Relaxed structures: W2Ta2S3Te3Se2

The amount of Bi in W2Ta2S3Te3Se2 was varied, by putting it in place of one Ta atom (6-fold site) in cells of 48 and 24 atoms. In each cell the atoms and the lattice relaxed.

Bi substituting for Ta (6-fold site) in W2Ta2S3Te3Se2 (P3m1), 12.5% Bi, relaxed in rVV10:
{"group": "P3m1", "cell": {"a": 6.929, "c": 26.819}, "sites": [["Bi", "1a", 0, 0, 0.6297], ["S", "1a", 0, 0, 0.3138], ["S", "1a", 0, 0, 0.426], ["S", "1c", "2/3", "1/3", 0.0647], ["S", "3d", 0.1624, 0.3247, 0.0616], ["S", "3d", 0.5, 0.0001, 0.3137], ["S", "3d", 0.5004, 0.0007, 0.426], ["Se", "1a", 0, 0, 0.9478], ["Se", "1c", "2/3", "1/3", 0.6865], ["Se", "3d", 0.0002, 0.5001, 0.948], ["Se", "3d", 0.1812, 0.3623, 0.6957], ["Ta", "1a", 0, 0, 0.1185], ["Ta", "3d", 0.0167, 0.5084, 0.1164], ["Ta", "3d", 0.0204, 0.5102, 0.627], ["Te", "1a", 0, 0, 0.8159], ["Te", "1c", "2/3", "1/3", 0.1879], ["Te", "1c", "2/3", "1/3", 0.557], ["Te", "3d", 0.1677, 0.3355, 0.1925], ["Te", "3d", 0.1782, 0.3564, 0.5449], ["Te", "3d", 0.5005, 0.0009, 0.8161], ["W", "1c", "2/3", "1/3", 0.3698], ["W", "1c", "2/3", "1/3", 0.887], ["W", "3d", 0.1667, 0.3334, 0.3699], ["W", "3d", 0.1668, 0.3336, 0.8866]]}

Bi substituting for Ta (6-fold site) in W2Ta2S3Te3Se2 (P3m1), 25% Bi, relaxed in rVV10:
24
Lattice="3.4611 0 0 -1.7306 2.9974 0 0 0 54.4305" pbc="T T T"
S 0 0 1.361
Ta 1.731 0.999 2.831
Te 0 0 4.828
S 1.731 0.999 8.101
W 0 0 9.61
S 1.731 0.999 11.119
Te 0 0 14.48
Bi 1.731 0.999 17.358
Se 0 0 19.351
Te 1.731 0.999 22.648
W 0 0 24.546
Se 1.731 0.999 26.19
S 0 0 29.262
Ta 1.731 0.999 30.732
Te 0 0 32.728
S 1.731 0.999 36.002
W 0 0 37.511
S 1.731 0.999 39.019
Te 0 0 42.287
Ta 1.731 0.999 44.264
Se 0 0 45.934
Te 1.731 0.999 49.189
W 0 0 51.086
Se 1.731 0.999 52.729
